Relaxed structures: PbBi2ZrO6

In PbBi2ZrO6, every Zr atom was replaced by Ti, Sn or Hf. Each began in the structure of PbBi2ZrO6, and the atoms and the lattice relaxed within its symmetry.

PbBi2ZrO6 (R3), relaxed in HSE06:
{"group": "R3", "cell": {"a": 6.065, "c": 15.311}, "sites": [["Bi", "3a", 0, 0, 0.2179], ["Bi", "3a", 0, 0, 0.7176], ["O", "9b", 0.0078, 0.5917, 0.7932], ["O", "9b", 0.0831, 0.4091, 0.285], ["Pb", "3a", 0, 0, 0.9984], ["Zr", "3a", 0, 0, 0.5141]]}

PbBi2TiO6 (R3), relaxed in HSE06:
{"group": "R3", "cell": {"a": 5.902, "c": 15.504}, "sites": [["Bi", "3a", 0, 0, 0.2177], ["Bi", "3a", 0, 0, 0.7143], ["O", "9b", 0.0027, 0.2585, 0.6148], ["O", "9b", 0.089, 0.7375, 0.1305], ["Pb", "3a", 0, 0, 0], ["Ti", "3a", 0, 0, 0.5148]]}

PbBi2SnO6 (R3), relaxed in HSE06:
{"group": "R3", "cell": {"a": 6.029, "c": 15.396}, "sites": [["Bi", "3a", 0, 0, 0.2165], ["Bi", "3a", 0, 0, 0.7189], ["O", "9b", 0.0037, 0.5939, 0.7934], ["O", "9b", 0.0806, 0.4133, 0.2835], ["Pb", "3a", 0, 0, 0.9985], ["Sn", "3a", 0, 0, 0.5181]]}

PbBi2HfO6 (R3), relaxed in HSE06:
{"group": "R3", "cell": {"a": 6.053, "c": 15.293}, "sites": [["Bi", "3a", 0, 0, 0.2176], ["Bi", "3a", 0, 0, 0.7185], ["Hf", "3a", 0, 0, 0.5152], ["O", "9b", 0.0061, 0.5918, 0.7931], ["O", "9b", 0.0836, 0.41, 0.2846], ["Pb", "3a", 0, 0, 0.9981]]}

PbBi2HfO6 (R3), relaxed in PBEsol:
{"group": "R3", "cell": {"a": 5.993, "c": 15.001}, "sites": [["Bi", "3a", 0, 0, 0.2239], ["Bi", "3a", 0, 0, 0.7271], ["Hf", "3a", 0, 0, 0.5143], ["O", "9b", 0.0001, 0.608, 0.7894], ["O", "9b", 0.0861, 0.3998, 0.2835], ["Pb", "3a", 0, 0, 0.9987]]}

PbBi2TiO6 (R3), held on the lattice of PbBi2ZrO6, relaxed in HSE06:
{"group": "R3", "cell": {"a": 6.065, "c": 15.321}, "sites": [["Bi", "3a", 0, 0, 0.2873], ["Bi", "3a", 0, 0, 0.7845], ["O", "9b", 0.0143, 0.5746, 0.2014], ["O", "9b", 0.0905, 0.4081, 0.0512], ["Pb", "3a", 0, 0, 0.0028], ["Ti", "3a", 0, 0, 0.4849]]}

PbBi2TiO6 (R3), held on the lattice of PbBi2ZrO6, relaxed in PBEsol:
{"group": "R3", "cell": {"a": 6.006, "c": 15.004}, "sites": [["Bi", "3a", 0, 0, 0.2222], ["Bi", "3a", 0, 0, 0.7209], ["O", "9b", 0.0804, 0.408, 0.2819], ["O", "9b", 0.0844, 0.731, 0.1274], ["Pb", "3a", 0, 0, 0.9984], ["Ti", "3a", 0, 0, 0.5131]]}

PbBi2TiO6 (R3), held on the lattice of PbBi2ZrO6, relaxed in r2SCAN:
{"group": "R3", "cell": {"a": 6.063, "c": 14.935}, "sites": [["Bi", "3a", 0, 0, 0.2806], ["Bi", "3a", 0, 0, 0.7788], ["O", "9b", 0.0007, 0.2525, 0.3837], ["O", "9b", 0.0158, 0.5865, 0.2054], ["Pb", "3a", 0, 0, 0.004], ["Ti", "3a", 0, 0, 0.4868]]}
